Relaxed structures from a DFT study of As on Cu's site in Cu2O (Pn-3m)

They can include metastable forms and reference structures, such as a clean host or a free molecule. Learned potentials proposed many of the starting structures, and made any amorphous part.

A periodic cell (AsCu79O40, atomic moments summing to 1.6 μB), relaxed in r2SCAN:
120
Lattice="4.2466 8.4931 8.4931 8.4931 -4.2466 8.4931 4.2466 8.4931 -8.4931" pbc="T T T"
Cu 6.372 6.375 -4.246
Cu 4.263 8.51 -4.235
Cu 6.393 10.632 -4.22
O 5.293 5.318 -3.208
O 5.325 9.564 -3.17
Cu 2.14 4.275 -2.14
Cu 6.351 4.255 -2.145
Cu 4.251 6.386 -2.136
Cu 8.485 6.372 -2.129
Cu 6.382 8.498 -2.114
Cu 8.501 10.606 -2.116
O 3.236 3.241 -1.094
O 7.447 7.436 -1.057
O 7.412 11.652 -1.07
Cu 6.372 2.124 0.001
Cu 8.476 4.225 -0.022
As 12.739 4.248 0.004
Cu 4.288 4.282 -0.004
Cu 10.698 6.289 0.01
Cu 6.389 6.378 0.004
Cu 4.248 8.494 0
Cu 8.505 8.491 0.004
Cu 6.362 10.599 0.005
Cu 8.47 12.717 -0.012
Cu 2.263 2.232 0.087
O 9.543 5.277 1.039
O 9.53 13.792 1.026
O 5.343 1.065 1.089
O 5.339 5.325 1.08
O 5.305 9.544 1.073
O 9.551 9.564 1.059
O 1.232 1.212 1.201
Cu 10.709 4.251 2.041
Cu 8.501 14.955 2.03
Cu 4.288 2.144 2.144
Cu 8.491 2.119 2.141
Cu 2.149 4.279 2.139
Cu 6.396 4.252 2.131
Cu 4.253 6.376 2.122
Cu 8.511 6.352 2.109
Cu 6.377 8.487 2.125
Cu 10.601 8.501 2.121
Cu 8.48 10.611 2.126
Cu 6.357 12.712 2.142
Cu 10.591 12.747 2.095
Cu 2.262 0.104 2.229
Cu 12.84 6.479 2.218
O 3.239 -1.075 3.232
O 3.198 3.194 3.192
O 7.45 3.193 3.198
O 11.707 3.206 3.192
O 7.45 7.421 3.167
O 11.639 7.45 3.206
O 7.422 11.66 3.201
O 11.638 11.673 3.156
Cu 10.636 2.141 4.234
Cu 4.273 4.238 4.24
Cu 6.392 6.372 4.236
Cu 8.478 8.49 4.242
Cu 10.592 10.613 4.232
Cu 8.484 12.744 4.231
Cu 12.696 12.739 4.211
Cu 4.294 0 4.285
Cu 8.505 -0.004 4.263
Cu 6.396 2.127 4.262
Cu 8.509 4.251 4.253
Cu 10.597 6.369 4.259
Cu 12.716 8.503 4.254
Cu 6.352 10.6 4.26
O 5.351 1.067 5.339
O 9.568 1.08 5.293
O 5.35 5.291 5.289
O 9.538 5.321 5.328
O 5.282 9.535 5.301
O 9.539 9.548 5.297
O 13.791 9.546 5.303
O 13.751 13.814 5.263
Cu 4.152 6.263 6.28
Cu 14.728 12.634 6.266
Cu 6.4 -0.007 6.399
Cu 8.509 2.129 6.368
Cu 6.389 4.24 6.374
Cu 10.612 4.255 6.368
Cu 8.478 6.389 6.387
Cu 12.737 6.365 6.372
Cu 6.289 8.492 6.443
Cu 10.593 8.489 6.364
Cu 14.841 8.462 6.356
Cu 8.499 10.622 6.355
Cu 12.701 10.596 6.351
Cu 8.491 -2.218 6.47
O 15.759 11.528 7.296
O 7.44 3.177 7.435
O 11.684 3.197 7.42
O 11.651 7.416 7.414
O 11.647 11.675 7.406
O 7.461 -1.051 7.469
O 7.445 7.466 7.455
Cu 14.726 10.508 8.408
Cu 8.521 0.023 8.508
Cu 6.372 2.124 8.494
Cu 10.628 2.142 8.489
Cu 8.486 4.25 8.49
Cu 10.601 6.363 8.49
Cu 6.289 6.454 8.483
Cu 8.513 8.516 8.516
Cu 12.701 8.458 8.499
O 9.579 1.089 9.565
O 9.544 5.304 9.551
O 13.753 9.499 9.59
Cu 8.489 2.135 10.611
Cu 10.608 4.242 10.608
Cu 8.507 6.367 10.624
Cu 12.739 6.354 10.63
Cu 10.639 8.485 10.641
O 11.664 3.175 11.664
O 11.697 7.421 11.703
Cu 10.596 2.109 12.715
Cu 12.726 4.229 12.729
Cu 10.618 6.364 12.742

A periodic cell (AsCu79O40, charge -2), relaxed in r2SCAN:
120
Lattice="4.2466 8.4931 8.4931 8.4931 -4.2466 8.4931 4.2466 8.4931 -8.4931" pbc="T T T"
Cu 6.362 10.581 -4.297
Cu 6.283 6.315 -4.229
O 5.319 9.531 -3.191
O 5.293 5.251 -3.088
Cu 8.431 10.642 -2.189
Cu 6.423 4.229 -2.056
Cu 8.541 6.271 -2.099
Cu 4.229 6.36 -2.078
Cu 6.389 8.459 -2.143
O 3.192 3.235 -1.087
O 7.476 7.404 -1.097
O 7.428 11.702 -1.071
Cu 2.165 2.163 0.012
Cu 4.261 4.279 -0.016
Cu 8.612 4.259 0.04
Cu 6.407 6.376 -0.002
Cu 10.601 6.497 -0.004
Cu 8.547 8.482 -0.037
Cu 6.375 10.63 -0.01
Cu 8.447 12.815 0.01
O 5.313 1.035 0.968
O 1.127 1.06 1.004
O 9.533 9.616 1.049
O 5.319 5.335 1.065
O 9.674 5.307 1.126
O 5.292 9.597 1.065
O 9.499 13.822 1.156
Cu 10.888 3.743 1.425
Cu 8.531 2.066 1.993
Cu 12.799 6.332 2.046
Cu 10.568 8.411 2.007
Cu 2.123 0.016 2.096
Cu 4.262 2.101 2.051
Cu 2.155 4.215 2.11
Cu 6.408 4.238 2.075
Cu 8.542 6.335 2.116
Cu 6.362 8.502 2.089
Cu 8.469 10.678 2.103
Cu 4.263 6.382 2.157
Cu 10.578 12.736 2.163
Cu 8.444 14.841 2.319
O 7.484 3.123 3.082
O 11.6 7.294 3.06
O 7.41 7.397 3.12
O 3.089 -1.138 3.167
O 3.223 3.146 3.162
O 11.55 3.256 3.249
O 11.667 11.669 3.196
O 7.405 11.751 3.152
Cu 6.336 2.113 4.108
Cu 12.638 8.359 4.127
Cu 4.146 -0.032 4.179
Cu 8.442 4.206 4.219
Cu 4.242 4.262 4.211
Cu 10.54 6.325 4.205
Cu 6.315 6.391 4.212
Cu 8.447 8.471 4.203
Cu 10.598 10.585 4.221
Cu 6.351 10.678 4.204
Cu 8.394 -0.065 4.294
Cu 10.529 2.16 4.281
Cu 12.669 4.247 4.291
Cu 12.746 12.682 4.293
Cu 8.46 12.774 4.265
O 5.19 1.121 5.156
O 13.678 9.408 5.188
O 9.467 1.063 5.297
O 9.473 5.291 5.29
O 5.206 5.392 5.288
O 9.502 9.548 5.264
O 5.298 9.661 5.29
O 13.847 13.654 5.383
Cu 8.502 -1.879 6.337
Cu 6.275 0.166 6.29
Cu 8.425 2.176 6.332
Cu 10.566 4.244 6.347
Cu 6.286 4.33 6.326
Cu 3.84 6.252 6.348
Cu 12.691 6.327 6.32
Cu 8.404 6.354 6.341
Cu 10.545 8.451 6.306
Cu 14.816 8.466 6.32
Cu 6.391 8.566 6.292
Cu 8.454 10.616 6.344
Cu 12.783 10.593 6.323
Cu 14.85 12.248 6.306
Cu 10.524 -0.02 6.362
O 7.538 -3.391 7.367
O 7.35 -0.786 7.401
O 11.665 3.229 7.43
O 7.365 3.267 7.379
O 7.354 7.425 7.391
O 11.58 7.359 7.363
O 11.786 11.676 7.461
Cu 14.782 10.541 8.088
As 16.645 12.07 8.111
Cu 12.658 8.407 8.419
Cu 8.465 8.474 8.415
Cu 8.468 0.156 8.483
Cu 6.327 2.193 8.463
Cu 10.639 2.165 8.521
Cu 8.438 4.28 8.48
Cu 12.739 4.279 8.492
Cu 10.552 6.331 8.494
Cu 6.306 6.38 8.528
Cu 10.662 10.608 8.454
O 13.779 9.479 9.386
O 9.6 1.093 9.591
O 9.541 5.253 9.591
Cu 14.84 8.509 10.523
Cu 8.503 2.131 10.637
Cu 8.428 6.313 10.609
Cu 12.672 6.369 10.624
Cu 10.566 8.447 10.565
Cu 10.619 4.215 10.672
O 11.69 3.165 11.747
O 11.566 7.387 11.694
Cu 10.578 2.091 12.787
Cu 12.737 4.275 12.791
Cu 10.566 6.276 12.782

A periodic cell (AsCu79O40, charge -1, atomic moments summing to 0.8 μB), relaxed in r2SCAN:
120
Lattice="4.2466 8.4931 8.4931 8.4931 -4.2466 8.4931 4.2466 8.4931 -8.4931" pbc="T T T"
Cu 6.378 10.596 -4.255
Cu 6.378 6.314 -4.236
Cu 4.241 8.478 -4.215
O 5.32 9.541 -3.167
O 5.326 5.281 -3.129
Cu 8.435 10.693 -2.156
Cu 6.408 4.221 -2.084
Cu 8.571 6.298 -2.129
Cu 4.262 6.366 -2.092
Cu 6.403 8.471 -2.13
O 3.175 3.19 -1.057
O 7.49 7.396 -1.106
O 7.403 11.729 -1.046
Cu 2.149 2.118 0.046
Cu 8.582 4.231 -0.023
Cu 4.248 4.251 -0.002
Cu 6.408 6.373 -0.018
Cu 10.587 6.579 -0.016
Cu 4.259 8.52 0.011
Cu 8.543 8.468 -0.029
Cu 6.359 10.648 0.012
Cu 8.475 12.795 0.009
O 5.299 1.027 1.02
O 5.306 5.342 1.045
O 9.604 5.355 1.024
O 9.534 9.603 1.048
O 1.134 1.005 1.06
O 5.306 9.589 1.083
O 9.573 13.792 1.104
Cu 8.539 2.138 2.045
Cu 10.591 8.44 2.02
Cu 2.176 -0.009 2.142
Cu 4.247 2.095 2.097
Cu 2.159 4.216 2.14
Cu 10.642 4.239 2.083
Cu 6.386 4.267 2.08
Cu 12.811 6.298 2.093
Cu 8.5 6.365 2.087
Cu 6.376 8.51 2.125
Cu 8.472 10.646 2.12
Cu 10.632 12.708 2.138
Cu 4.261 6.385 2.154
Cu 8.522 14.79 2.253
O 7.463 3.185 3.113
O 11.617 7.315 3.066
O 3.198 -1.145 3.172
O 3.233 3.167 3.206
O 11.666 3.179 3.216
O 7.421 7.404 3.163
O 7.426 11.733 3.171
O 11.686 11.662 3.222
Cu 12.656 8.375 4.136
Cu 4.21 -0.006 4.196
Cu 6.331 2.183 4.159
Cu 8.502 4.236 4.211
Cu 10.59 6.3 4.203
Cu 8.466 8.482 4.23
Cu 10.603 10.588 4.25
Cu 6.356 10.677 4.227
Cu 8.453 -0.032 4.307
Cu 10.599 2.126 4.269
Cu 4.223 4.309 4.265
Cu 6.299 6.435 4.266
Cu 12.784 12.697 4.287
Cu 8.508 12.754 4.259
O 5.2 1.174 5.198
O 13.696 9.434 5.194
O 9.523 1.084 5.325
O 9.533 5.286 5.317
O 5.173 5.46 5.347
O 9.532 9.531 5.306
O 5.292 9.657 5.31
O 13.896 13.676 5.373
Cu 8.492 -1.908 6.337
Cu 6.298 0.202 6.299
Cu 8.435 2.18 6.335
Cu 8.46 6.367 6.348
Cu 14.803 8.47 6.325
Cu 6.406 8.568 6.29
Cu 12.768 10.596 6.316
Cu 10.565 -0.009 6.39
Cu 10.61 4.236 6.379
Cu 6.268 4.37 6.35
Cu 3.846 6.329 6.432
Cu 12.74 6.354 6.383
Cu 10.601 8.471 6.37
Cu 8.47 10.601 6.372
Cu 14.849 12.303 6.378
O 7.381 -0.781 7.373
O 11.694 3.199 7.449
O 7.349 3.265 7.36
O 7.387 7.442 7.375
O 11.68 7.429 7.443
O 11.731 11.643 7.448
O 7.572 -3.389 7.534
Cu 14.766 10.58 8.072
As 16.622 12.09 8.291
Cu 6.315 2.185 8.448
Cu 8.475 8.474 8.444
Cu 8.483 0.153 8.481
Cu 10.65 2.139 8.529
Cu 8.451 4.261 8.453
Cu 10.625 6.345 8.496
Cu 6.339 6.379 8.473
Cu 12.755 8.499 8.496
Cu 10.624 10.592 8.476
O 9.578 5.239 9.536
O 13.864 9.603 9.466
O 9.602 1.079 9.605
Cu 8.506 2.122 10.646
Cu 10.639 4.216 10.65
Cu 8.498 6.295 10.587
Cu 12.72 6.395 10.641
Cu 10.595 8.468 10.6
Cu 14.871 8.544 10.578
O 11.699 3.178 11.747
O 11.627 7.424 11.709
Cu 10.598 2.113 12.799
Cu 12.748 4.283 12.785
Cu 10.621 6.309 12.786

A periodic cell (AsCu79O40, charge +1, atomic moments summing to 0.8 μB), relaxed in r2SCAN:
120
Lattice="4.2466 8.4931 8.4931 8.4931 -4.2466 8.4931 4.2466 8.4931 -8.4931" pbc="T T T"
Cu 6.389 6.396 -4.255
Cu 4.263 8.517 -4.211
Cu 6.397 10.63 -4.227
O 5.293 5.337 -3.24
O 5.34 9.571 -3.157
Cu 6.344 4.268 -2.174
Cu 4.256 6.408 -2.165
Cu 8.486 6.357 -2.152
Cu 6.367 12.713 -2.151
Cu 2.165 4.298 -2.145
Cu 6.399 8.495 -2.106
Cu 8.528 10.572 -2.126
O 3.237 3.243 -1.097
O 7.465 7.419 -1.062
O 7.423 11.627 -1.106
Cu 8.47 12.703 -0.052
As 0.011 0.005 -0.002
Cu 6.38 2.134 0.008
Cu 8.462 4.233 -0.03
Cu 4.3 4.285 -0.023
Cu 10.74 6.262 0.012
Cu 6.409 6.37 0.011
Cu 4.261 8.509 -0.011
Cu 8.513 8.485 -0.003
Cu 6.373 10.59 -0.011
Cu 2.266 2.262 0.106
O 9.559 5.271 1.017
O 9.555 9.568 1.047
O 9.495 13.831 0.972
O 5.367 1.061 1.105
O 5.344 5.32 1.073
O 5.312 9.552 1.071
O 1.197 1.223 1.175
Cu 8.498 14.993 1.994
Cu 4.285 2.132 2.14
Cu 8.499 2.118 2.144
Cu 6.398 4.249 2.129
Cu 10.654 4.24 2.084
Cu 2.153 4.289 2.144
Cu 4.253 6.374 2.109
Cu 8.519 6.356 2.08
Cu 6.379 8.491 2.124
Cu 10.6 8.527 2.136
Cu 8.482 10.613 2.112
Cu 6.349 12.698 2.142
Cu 10.555 12.787 2.058
Cu 2.243 0.147 2.232
Cu 12.855 6.504 2.237
O 11.597 11.709 3.126
O 3.237 -1.038 3.217
O 3.203 3.194 3.186
O 7.444 3.185 3.198
O 11.722 3.219 3.186
O 7.466 7.423 3.151
O 11.639 7.466 3.212
O 7.424 11.651 3.197
Cu 10.659 2.142 4.23
Cu 4.296 4.232 4.228
Cu 6.42 6.363 4.222
Cu 4.243 8.48 4.208
Cu 8.487 8.495 4.235
Cu 10.58 10.632 4.218
Cu 8.476 12.742 4.23
Cu 12.671 12.753 4.191
Cu 4.318 -0.014 4.296
Cu 8.529 -0.001 4.251
Cu 6.418 2.097 4.27
Cu 8.506 4.246 4.252
Cu 10.595 6.38 4.259
Cu 12.712 8.519 4.267
Cu 6.349 10.593 4.256
O 9.581 1.088 5.284
O 5.377 5.283 5.277
O 9.542 5.318 5.321
O 5.286 9.521 5.304
O 9.549 9.553 5.295
O 13.799 9.561 5.31
O 13.759 13.776 5.264
O 5.4 1.022 5.363
Cu 4.16 6.258 6.239
Cu 8.499 10.623 6.348
Cu 14.757 12.595 6.251
Cu 6.45 -0.05 6.428
Cu 8.521 2.122 6.37
Cu 6.411 4.218 6.354
Cu 10.628 4.264 6.36
Cu 8.5 6.387 6.398
Cu 12.756 6.383 6.383
Cu 6.369 8.507 6.399
Cu 10.602 8.5 6.368
Cu 12.716 10.625 6.354
Cu 8.518 -2.25 6.498
O 15.815 11.53 7.308
O 7.457 3.171 7.439
O 11.702 3.209 7.41
O 11.666 7.437 7.422
O 11.634 11.692 7.392
O 7.524 -1.081 7.512
O 7.463 7.473 7.464
Cu 14.762 10.485 8.386
Cu 8.55 0.055 8.528
Cu 6.383 2.127 8.494
Cu 10.643 2.168 8.491
Cu 8.505 4.249 8.488
Cu 10.602 6.382 8.483
Cu 6.278 6.482 8.462
Cu 8.554 8.51 8.519
Cu 12.711 8.472 8.516
O 9.542 5.325 9.547
O 9.595 1.129 9.587
O 13.777 9.514 9.588
Cu 8.489 2.174 10.619
Cu 10.602 4.246 10.593
Cu 8.513 6.383 10.634
Cu 12.747 6.35 10.64
Cu 10.656 8.486 10.674
O 11.662 3.179 11.649
O 11.707 7.404 11.727
Cu 10.602 2.125 12.723
Cu 10.613 6.343 12.744

A periodic cell (AsCu79O40, atomic moments summing to 1.7 μB), relaxed in r2SCAN:
120
Lattice="4.2466 8.4931 8.4931 8.4931 -4.2466 8.4931 4.2466 8.4931 -8.4931" pbc="T T T"
As 4.249 8.378 -8.355
Cu 6.406 6.34 -4.204
Cu 4.244 8.486 -4.196
Cu 6.395 10.634 -4.223
O 5.324 9.565 -3.17
O 5.32 5.305 -3.148
Cu 2.171 4.28 -2.141
Cu 6.391 4.255 -2.085
Cu 4.243 6.375 -2.112
Cu 8.523 6.371 -2.112
Cu 6.385 8.504 -2.111
Cu 8.505 10.638 -2.122
O 3.189 3.192 -1.072
O 7.449 7.433 -1.065
O 7.438 11.685 -1.053
Cu 10.631 6.47 -0.083
Cu 6.362 2.125 0.009
Cu 4.256 4.254 -0.015
Cu 8.514 4.269 0.026
Cu 6.375 6.388 -0.003
Cu 8.532 8.494 -0.03
Cu 6.381 10.614 -0.001
Cu 8.507 12.724 0.028
Cu 2.199 2.208 0.123
O 5.287 1.044 1.036
O 5.289 5.34 1.045
O 9.62 5.361 1.01
O 9.589 9.576 1.009
O 5.299 9.578 1.06
O 9.569 13.802 1.071
O 1.234 1.162 1.287
Cu 10.802 4.282 1.967
Cu 4.252 2.122 2.117
Cu 2.129 4.255 2.128
Cu 6.365 4.291 2.102
Cu 4.24 6.396 2.124
Cu 8.533 6.382 2.083
Cu 6.375 8.507 2.092
Cu 10.624 8.507 2.084
Cu 8.537 10.615 2.099
Cu 10.647 12.745 2.11
Cu 8.469 2.125 2.164
Cu 6.396 12.712 2.184
Cu 8.505 14.825 2.186
Cu 2.31 0.079 2.289
Cu 12.832 6.447 2.274
O 7.459 7.449 3.129
O 3.204 3.198 3.189
O 11.687 3.204 3.207
O 7.442 3.258 3.174
O 11.625 7.459 3.207
O 7.499 11.652 3.2
O 11.703 11.679 3.177
O 3.281 -1.124 3.266
Cu 8.492 0.039 4.213
Cu 6.388 2.181 4.233
Cu 4.279 4.263 4.222
Cu 6.38 6.426 4.206
Cu 8.479 8.511 4.229
Cu 10.634 10.621 4.237
Cu 12.759 12.736 4.248
Cu 4.319 -0.013 4.296
Cu 10.62 2.147 4.255
Cu 8.492 4.297 4.261
Cu 10.58 6.404 4.283
Cu 12.706 8.509 4.259
Cu 6.343 10.678 4.256
Cu 8.529 12.746 4.253
O 5.35 1.115 5.313
O 9.571 1.057 5.294
O 5.345 5.34 5.261
O 13.785 9.549 5.313
O 9.548 9.571 5.284
O 5.205 9.699 5.296
O 13.82 13.803 5.308
O 9.542 5.333 5.351
Cu 6.442 0.014 6.307
Cu 6.402 4.28 6.321
Cu 4.134 6.236 6.301
Cu 6.343 8.602 6.258
Cu 14.796 12.61 6.306
Cu 8.513 2.123 6.356
Cu 10.613 4.252 6.384
Cu 8.449 6.412 6.372
Cu 12.743 6.375 6.374
Cu 10.601 8.508 6.353
Cu 14.85 8.476 6.367
Cu 8.479 10.613 6.354
Cu 12.739 10.622 6.389
Cu 8.498 -2.709 6.968
O 7.522 -1.058 7.315
O 7.446 3.216 7.386
O 11.679 3.192 7.442
O 11.652 7.433 7.409
O 7.356 7.507 7.364
O 15.753 11.46 7.372
O 11.695 11.686 7.474
Cu 8.511 0.01 8.425
Cu 6.386 2.159 8.446
Cu 8.472 8.497 8.441
Cu 10.609 2.123 8.49
Cu 8.514 4.244 8.46
Cu 12.74 4.265 8.49
Cu 10.598 6.366 8.471
Cu 6.178 6.572 8.477
Cu 12.681 8.443 8.543
Cu 14.694 10.444 8.46
O 9.551 1.045 9.539
O 9.568 5.285 9.539
O 13.727 9.46 9.661
Cu 8.51 2.118 10.608
Cu 10.625 4.235 10.622
Cu 8.544 6.341 10.633
Cu 12.739 6.383 10.635
Cu 10.599 8.488 10.598
O 11.685 3.194 11.706
O 11.664 7.452 11.681
Cu 12.726 4.319 12.729
Cu 10.596 6.385 12.723
Cu 10.611 2.125 12.754

A periodic cell (AsCu79O40, atomic moments summing to 1.6 μB), relaxed in r2SCAN:
120
Lattice="4.2466 8.4931 8.4931 8.4931 -4.2466 8.4931 4.2466 8.4931 -8.4931" pbc="T T T"
Cu 6.365 6.374 -4.237
Cu 4.256 8.511 -4.23
Cu 6.387 10.624 -4.215
O 5.281 5.316 -3.202
O 5.328 9.551 -3.161
Cu 6.346 4.25 -2.147
Cu 4.238 6.383 -2.13
Cu 8.447 6.373 -2.142
Cu 6.377 8.483 -2.097
Cu 8.499 10.61 -2.111
O 3.231 3.23 -1.107
O 7.414 11.668 -1.071
O 7.429 7.418 -1.035
Cu 8.478 4.226 -0.03
Cu 4.274 4.268 -0.006
Cu 10.968 6.049 0.016
Cu 6.365 6.357 0.022
Cu 8.469 8.506 0.008
Cu 6.36 10.61 -0.001
Cu 8.474 12.737 -0.017
Cu 2.281 2.213 0.085
O 9.558 5.283 1.009
O 9.534 9.582 1.04
O 9.529 13.812 1.03
O 5.341 1.074 1.087
O 5.314 5.303 1.094
O 5.302 9.549 1.065
O 1.25 1.206 1.214
Cu 8.484 14.981 2.018
Cu 4.282 2.143 2.149
Cu 8.493 2.119 2.132
Cu 6.387 4.236 2.134
Cu 10.601 4.241 2.116
Cu 4.233 6.367 2.127
Cu 8.515 6.367 2.063
Cu 6.371 8.487 2.118
Cu 10.571 8.518 2.115
Cu 8.47 10.628 2.114
Cu 10.584 12.762 2.099
Cu 12.832 6.48 2.196
Cu 2.27 0.103 2.252
O 7.454 7.416 3.144
O 3.245 -1.083 3.248
O 3.183 3.19 3.193
O 7.447 3.182 3.2
O 11.688 3.217 3.197
O 11.611 7.441 3.171
O 7.412 11.675 3.191
O 11.632 11.68 3.153
Cu 10.628 2.141 4.239
Cu 4.267 4.233 4.236
Cu 6.4 6.368 4.216
Cu 10.581 6.367 4.245
Cu 8.475 8.486 4.223
Cu 12.69 8.483 4.228
Cu 6.354 10.597 4.242
Cu 10.585 10.614 4.223
Cu 12.689 12.745 4.209
Cu 8.475 12.751 4.227
Cu 4.295 -0.002 4.3
Cu 8.5 -0.002 4.254
Cu 6.394 2.12 4.269
Cu 8.506 4.25 4.253
O 9.56 1.078 5.292
O 5.356 5.289 5.269
O 9.531 5.326 5.33
O 5.277 9.536 5.279
O 9.532 9.541 5.285
O 13.766 9.521 5.286
O 13.736 13.826 5.263
O 5.353 1.065 5.355
Cu 10.626 0.022 6.347
Cu 4.16 6.271 6.25
Cu 14.834 8.46 6.346
Cu 8.496 10.616 6.342
Cu 12.698 10.59 6.337
Cu 14.721 12.643 6.256
Cu 8.495 -2.122 6.362
Cu 6.394 -0.02 6.41
Cu 8.506 2.132 6.366
Cu 6.391 4.247 6.366
Cu 10.605 4.261 6.371
Cu 8.472 6.403 6.379
Cu 12.737 6.362 6.368
Cu 10.591 8.487 6.354
Cu 6.217 8.506 6.503
O 15.779 11.545 7.269
O 7.443 3.187 7.431
O 11.673 3.199 7.423
O 11.655 7.423 7.408
O 11.652 11.673 7.398
O 7.467 -1.062 7.465
O 7.44 7.477 7.45
Cu 14.755 10.525 8.391
Cu 8.512 0.031 8.496
Cu 6.368 2.137 8.483
Cu 10.616 2.141 8.489
Cu 12.733 4.249 8.494
Cu 8.486 4.259 8.489
Cu 6.347 6.412 8.485
Cu 10.603 6.373 8.485
As 4.276 8.491 8.483
Cu 8.513 8.522 8.514
Cu 12.709 8.471 8.486
Cu 10.622 10.619 8.489
O 9.547 5.314 9.547
O 9.566 1.088 9.564
O 13.765 9.522 9.564
Cu 10.626 0.026 10.63
Cu 8.477 2.137 10.607
Cu 10.6 4.245 10.607
Cu 8.51 6.37 10.628
Cu 12.736 6.36 10.619
Cu 10.638 8.492 10.633
Cu 14.846 8.483 10.621
O 11.642 3.168 11.666
O 11.69 7.421 11.692
Cu 10.573 2.094 12.71
Cu 12.715 4.229 12.714
Cu 10.607 6.372 12.738

A periodic cell (AsCu35O18, charge -2), relaxed in r2SCAN:
54
Lattice="0 -4.2466 -8.4931 -8.4931 0 4.2466 -4.2466 8.4931 0" pbc="T T T"
O -3.347 1.037 -7.26
O -3.119 -3.019 -7.163
Cu -4.261 2.858 -6.981
Cu -2.212 -0.059 -6.323
Cu -4.395 -2.139 -6.177
Cu -6.396 4.202 -6.188
O -1.065 -1.172 -5.391
O -9.6 2.985 -5.362
O -5.369 2.928 -5.29
O -5.604 -1.223 -5.129
Cu -2.179 -2.167 -4.294
Cu -8.606 -0.099 -4.312
Cu -8.598 4.136 -4.279
Cu -4.322 4.123 -4.33
As -8.035 -3.815 -4.187
Cu -4.405 -0.114 -4.205
Cu -6.456 1.906 -4.236
Cu -10.655 2.005 -4.128
Cu -6.317 -2.067 -3.595
O -3.251 1.077 -3.347
O -7.541 5.276 -3.226
O -7.528 0.875 -3.136
Cu -8.723 -2.394 -2.47
Cu -10.652 4.086 -2.55
Cu -2.168 -0.008 -2.311
Cu -4.319 6.39 -2.299
Cu -4.265 2.15 -2.222
Cu -6.425 4.261 -2.152
Cu -4.113 -1.977 -2.083
Cu -8.541 2.065 -2.144
Cu -6.23 0.097 -2.034
O -6.806 -2.574 -1.877
O -5.355 7.457 -1.237
O -9.548 3.244 -1.143
O -5.297 3.22 -1.107
O -5.056 -0.853 -0.915
Cu -8.532 -0.039 -0.097
Cu -10.584 2.145 -0.08
Cu -6.354 2.114 -0.053
Cu -8.44 4.258 -0.08
Cu -6.327 6.359 -0.143
Cu -10.537 6.506 -0.019
Cu -2.089 2.203 0.084
Cu -4.276 4.236 0.059
Cu -4.089 0.189 0.2
O -11.753 5.343 0.855
O -7.435 1.018 0.965
O -7.323 5.276 0.989
Cu -8.608 2.08 1.96
Cu -10.728 4.285 1.957
Cu -8.466 6.276 2.049
Cu -6.459 -0.177 2.053
Cu -6.525 4.102 2.178
O -9.687 3.192 2.998

A periodic cell (AsCu35O18, charge -2), relaxed in r2SCAN:
54
Lattice="0 -4.2466 -8.4931 -8.4931 0 4.2466 -4.2466 8.4931 0" pbc="T T T"
O -3.08 1.067 -7.271
Cu -6.268 0.086 -6.398
Cu -6.397 4.29 -6.393
Cu -4.29 -2.027 -6.339
Cu -4.23 2.115 -6.253
Cu -2.044 -0.039 -6.233
O -5.362 -1.008 -5.222
O -5.359 3.199 -5.237
O -1.029 -1.129 -5.141
Cu -8.673 4.114 -4.489
Cu -2.295 -2.222 -4.3
Cu -8.485 0.019 -4.314
Cu -10.665 2.093 -4.323
Cu -6.427 2.15 -4.167
Cu -4.271 4.275 -4.209
Cu -6.395 -2.08 -4.123
Cu -4.239 -0.017 -4.123
Cu -2.141 2.053 -4.104
O -7.724 5.155 -3.36
O -7.464 -3.214 -3.135
O -7.498 1.051 -3.131
O -3.15 0.974 -2.989
Cu -4.391 -2.174 -2.231
Cu -2.201 -0.475 -2.18
Cu -6.474 4.314 -2.229
Cu -6.344 0.038 -2.095
Cu -8.555 2.13 -2.054
Cu -4.205 2.185 -2.066
Cu -8.493 -2.159 -2.029
Cu -10.66 4.264 -2.018
Cu -3.984 6.62 -1.866
O -5.923 6.275 -1.769
O -5.245 3.398 -1.132
O -5.223 -1.002 -1.049
O -9.625 3.163 -0.948
As -4.474 8.259 -0.3
Cu -6.349 2.335 -0.098
Cu -8.433 4.29 -0.078
Cu -8.468 0.088 0.05
Cu -4.117 0.072 0.003
Cu -2.083 2.345 -0.033
Cu -4.154 4.34 0.05
Cu -10.574 6.403 -0.029
Cu -6.174 6.801 0.185
O -7.243 5.321 0.89
O -7.397 1.292 0.976
O -11.701 5.4 1.035
O -3.155 1.269 1.056
Cu -6.382 0.018 1.896
Cu -8.377 6.334 1.923
Cu -10.593 4.322 2.035
Cu -8.847 1.45 2.389
O -9.617 7.279 2.896
O -9.468 3.253 3.011

A periodic cell (AsCu35O18, charge -2), relaxed in r2SCAN:
54
Lattice="0 -4.2466 -8.4931 -8.4931 0 4.2466 -4.2466 8.4931 0" pbc="T T T"
O -2.956 1.021 -7.159
Cu -6.177 0.114 -6.367
Cu -4.222 -2.102 -6.324
Cu -6.249 4.366 -6.349
Cu -1.939 -0.082 -6.136
Cu -4.08 2.136 -6.146
O -5.34 -1.092 -5.235
O -5.271 3.237 -5.191
O -0.928 -1.154 -5.049
Cu -8.441 -0.117 -4.403
Cu -8.672 4.055 -4.402
Cu -2.2 -2.293 -4.229
Cu -4.361 0.093 -4.199
Cu -6.409 2.138 -4.228
Cu -6.393 -2.139 -4.127
Cu -11.005 2.52 -4.147
Cu -4.216 4.339 -4.121
O -7.709 5.13 -3.309
O -7.523 1.012 -3.246
O -3.33 1.251 -3.163
O -7.42 -3.238 -3.063
Cu -2.348 -0.131 -2.406
Cu -6.409 -0.003 -2.166
Cu -6.519 4.232 -2.174
Cu -8.634 6.296 -2.169
O -5.848 6.686 -2.213
Cu -8.459 2.114 -2.081
Cu -4.258 2.383 -2.056
Cu -10.551 4.232 -2.011
Cu -8.409 -2.172 -1.949
Cu -3.916 6.869 -1.893
O -5.289 -0.989 -1.063
O -5.244 3.514 -1.003
O -9.425 3.216 -0.94
Cu -6.386 6.346 -0.486
Cu -2.04 2.192 -0.138
Cu -4.183 0.097 -0.023
Cu -6.29 2.402 0.032
Cu -8.309 4.395 -0.018
As -4.597 8.069 0.027
Cu -8.375 0.109 0.091
Cu -10.636 2.236 0.061
Cu -10.566 6.421 0.054
Cu -4.078 4.34 0.19
O -3.113 1.19 1.037
O -7.137 5.462 0.987
O -7.339 1.318 1.051
O -11.642 5.429 1.184
Cu -6.247 0.076 1.936
Cu -10.488 4.259 2.038
Cu -8.364 6.353 2.026
Cu -8.655 1.136 2.573
O -9.385 3.075 2.923
O -9.636 7.254 2.973
